Relaxed structures: GeBiSbSe4

In a sheet of GeBiSbSe4, one Sb atom in 4 was replaced by Mg or Sn. All runs used one cell of 28 atoms, in which the atoms and the in-plane lattice relaxed.

Mg substituting for Sb in a sheet of GeBiSbSe4, 1 in 4, spin-polarized, relaxed in PBEsol (GPAW):
28
Lattice="7.9093 0 0 -3.9547 6.8497 0 0 0 23.4046" pbc="T T F"
Se 3.955 0 6.457
Se 0 0.07 6.622
Se -1.917 3.39 6.622
Se 1.917 3.39 6.622
Sb 3.955 2.304 7.999
Sb -1.995 5.698 7.999
Sb 1.995 5.698 7.999
Mg 0 2.283 8.198
Se 1.926 1.171 9.952
Se 5.983 1.171 9.952
Se 0 4.507 9.952
Se 3.955 4.566 9.95
Bi 0 0.017 11.855
Bi 3.955 0 11.907
Bi -1.963 3.416 11.855
Bi 1.963 3.416 11.855
Se 0 2.283 13.617
Se 3.955 2.271 13.6
Se -1.967 5.714 13.6
Se 1.967 5.714 13.6
Ge 1.979 1.14 15.611
Ge 5.93 1.14 15.611
Ge 0 4.569 15.611
Ge 3.955 4.566 15.623
Se 0 0.002 16.886
Se 3.955 0 16.884
Se -1.976 3.424 16.886
Se 1.976 3.424 16.886

Sn substituting for Sb in a sheet of GeBiSbSe4, 1 in 4, spin-polarized, relaxed in PBEsol (GPAW):
28
Lattice="7.9563 0 0 -3.9781 6.8903 0 0 0 23.4046" pbc="T T F"
Se 3.978 0 6.498
Se 2.04 3.475 6.51
Se 5.916 3.475 6.51
Se 3.978 6.832 6.51
Sb 3.978 2.314 8.033
Sb -2.004 5.733 8.033
Sb 2.004 5.733 8.033
Sn 0 2.297 8.077
Se 3.978 4.594 9.946
Se 1.992 1.147 9.992
Se 5.964 1.147 9.992
Se 0 4.597 9.992
Bi 3.978 0 11.862
Bi 1.992 3.447 11.915
Bi 5.964 3.447 11.915
Bi 3.978 6.887 11.915
Se 0 2.297 13.607
Se 3.978 2.299 13.619
Se -1.991 5.741 13.619
Se 1.991 5.741 13.619
Ge 1.983 1.152 15.632
Ge 5.973 1.152 15.632
Ge 0 4.586 15.632
Ge 3.978 4.594 15.605
Se 0 0.006 16.88
Se 3.978 0 16.875
Se -1.984 3.442 16.88
Se 1.984 3.442 16.88
